Relaxed structures: Sc6Bi2PS3

In Sc6Bi2PS3, a fraction x of the Bi atoms was replaced by Sb. Every composition used one cell of 12 atoms with 2 of these sites, and the atoms and the lattice relaxed.

Sc6Bi2PS3 (C2/m), relaxed in LDA (CP2K):
{"group": "C2/m", "cell": {"a": 6.604, "b": 11.38, "c": 6.595, "beta": 109.53}, "sites": [["Bi", "4g", 0, 0.3339, 0], ["P", "2a", 0, 0, 0], ["S", "2d", 0, 0.5, 0.5], ["S", "4h", 0, 0.1726, 0.5], ["Sc", "4i", 0.2145, 0, 0.7286], ["Sc", "8j", 0.2449, 0.154, 0.2737]]}

Sc6BiSbPS3 (C2), relaxed in PBEsol (our DFT code):
{"group": "C2", "cell": {"a": 6.649, "b": 11.466, "c": 6.634, "beta": 109.56}, "sites": [["Bi", "2a", 0, 0.6663, 0], ["P", "2a", 0, 0.9999, 0], ["S", "2b", 0, 0.1714, 0.5], ["S", "2b", 0, 0.5015, 0.5], ["S", "2b", 0, 0.8271, 0.5], ["Sb", "2a", 0, 0.3338, 0], ["Sc", "4c", 0.2169, 0.9976, 0.7319], ["Sc", "4c", 0.2405, 0.1555, 0.2701], ["Sc", "4c", 0.2475, 0.847, 0.2704]]}

Sc6BiSbPS3 (C2), relaxed in HSE06 (our DFT code):
{"group": "C2", "cell": {"a": 6.734, "b": 11.617, "c": 6.671, "beta": 109.7}, "sites": [["Bi", "2a", 0, 0.6667, 0], ["P", "2a", 0, 0, 0], ["S", "2b", 0, 0.1704, 0.5], ["S", "2b", 0, 0.5012, 0.5], ["S", "2b", 0, 0.8283, 0.5], ["Sb", "2a", 0, 0.3333, 0], ["Sc", "4c", 0.2167, 0.9977, 0.7372], ["Sc", "4c", 0.238, 0.1541, 0.2662], ["Sc", "4c", 0.2445, 0.8483, 0.2659]]}

Sc6BiSbPS3 (C2), relaxed in LDA (CP2K):
{"group": "C2", "cell": {"a": 6.576, "b": 11.342, "c": 6.568, "beta": 109.53}, "sites": [["Bi", "2a", 0, 0.6662, 0], ["P", "2a", 0, 0.9999, 0], ["S", "2b", 0, 0.1715, 0.5], ["S", "2b", 0, 0.5013, 0.5], ["S", "2b", 0, 0.8272, 0.5], ["Sb", "2a", 0, 0.3339, 0], ["Sc", "4c", 0.218, 0.9978, 0.7307], ["Sc", "4c", 0.2419, 0.1562, 0.2709], ["Sc", "4c", 0.2483, 0.846, 0.2711]]}
